FeMnB2 (Amm2)

FeMnB2 was built from FeNiB2 (Amm2; itself made from FeB by substitution) by replacing Ni by Mn.

How was it computed?
PBE: plane-wave DFT (VASP), gave the structure
SevenNet-0: machine-learned potential, relaxed for itself
r2SCAN: meta-GGA DFT (VASP), at the PBE geometry

Computing times, on virtual CPUs of a shared server
Method | k-points | One run
PBE (VASP) | 13×14×14 | 2.7 min on 2 CPUs
r2SCAN (VASP) | 13×14×14 | 6.5 min on 6 CPUs
SevenNet-0 | n/a | under 1 s on 1 CPU
One run is the wall time to compute the 4-atom cell from scratch, at fixed geometry with those k-points, plus any analysis of its bands, orbitals and charges, which differs between methods.

The density of states is a broadened average over interpolated bands, and can be 20% or more from the value at the Fermi level itself. The formation energy's elemental references include antiferromagnetic fcc Mn. The Fermi velocity is from interpolated bands, which at times puts it 10 to 20% too low. Bulk FeMnB2 was computed with parallel spins. At its relaxed geometry under PBE, the lower of two antiparallel starts ends within 15 meV per magnetic atom, so the true order is left open.

What does the calculation predict?
Property | PBE | SevenNet-0 | r2SCAN
Formation energy (eV/atom) | −0.448 | −0.418 | n/a
Spin moment per atom (μB) | 0.80 | n/a | 1.05
Volume per atom (Å³) | 8.18 | 8.15 | n/a
Bulk modulus (GPa) | n/a | 231 | n/a
Density of states at E_F (states/eV per atom) | 0.54 | n/a | 0.40
Mean Fermi velocity (10⁵ m/s) | 3.0 | n/a | 4.0

It has no band gap in PBE, and the states at the Fermi level are mainly Mn d and Fe d.

What has been measured?
A sample of this composition has been made, with a cell that fits Pnma (Fries, 2017).

What is known of its stability?
At 0 K, SevenNet-0 finds no imaginary vibration in a supercell of 64 atoms.

Where are the atoms?
Orthorhombic, Amm2 (No. 38), with a = 2.950 Å, b = 2.941 Å, c = 7.544 Å
B 2b (1/2, 0, 0.569), 2a (0, 0, 0.432)
Fe 2b (1/2, 0, 0.857)
Mn 2a (0, 0, 0.142)